Computed properties of PbGe3Si2N8 (C2)

PbGe3Si2N8 was derived from SnGe3Si2N8 (C2; itself made from Ge3N4 by substitution) by replacing Sn by Pb.

Method
VASP relaxed the cell in PBEsol, with PBE PAW potentials (N, Si, Ge_d, Pb_d), a 520 eV cutoff, Gaussian smearing of 0.02 eV. That geometry also served for the hybrid HSE06@PBE (GPAW). A copy was also relaxed with the machine-learned potential PET-MAD-S 1.6.

Computing times, on virtual CPUs of a shared server
Method | k-points | One run
PBEsol (VASP) | 5×5×5 | not given
mBJ (VASP) | 5×5×5 | not given
HSE06@PBE (GPAW) | 3×3×3 | 3.3 min on 4 CPUs
PET-MAD-S 1.6 | n/a | under 1 s on 1 CPU
One run is the wall time to compute the 14-atom cell from scratch, at fixed geometry with those k-points, plus any analysis of its bands, orbitals and charges, which differs between methods.

Spin-orbit coupling is left out of the properties listed below, though the crystal holds Pb.

Structure
{"space_group": "C2 (No. 5)", "abc_angstrom": [9.595, 6.977, 6.721], "angles": [90, 134, 90], "sites": [["N", "4c", 0.2491, 0.4488, 0.2149], ["N", "4c", 0.0441, 0.2299, 0.3138], ["N", "4c", 0.2733, 0.0344, 0.2443], ["N", "4c", 0.0455, 0.7882, 0.2898], ["Si", "4c", 0.2542, 0.2472, 0.3681], ["Ge", "4c", 0.104, 0.0045, 0.856], ["Ge", "2b", 0, 0.3826, 0.5], ["Pb", "2a", 0, 0.6113, 0]]}

Stability
At 0 K, PET-MAD-S 1.6 finds no imaginary vibration at the zone centre.

Properties
Property | Method and value
Band gap (eV) | PBEsol gives 1.30, HSE06@PBE gives 2.65
Formation energy (eV/atom) | PBEsol gives −0.245, PET-MAD-S 1.6 gives −0.225
Volume per atom (Å³) | PBEsol gives 11.56, PET-MAD-S 1.6 gives 11.55
Bulk modulus (GPa) | PET-MAD-S 1.6 gives 202
Harmonic-mean electron mass (m_e) | PBEsol gives 0.246

In PBEsol the gap is indirect; the valence edge is mainly N p.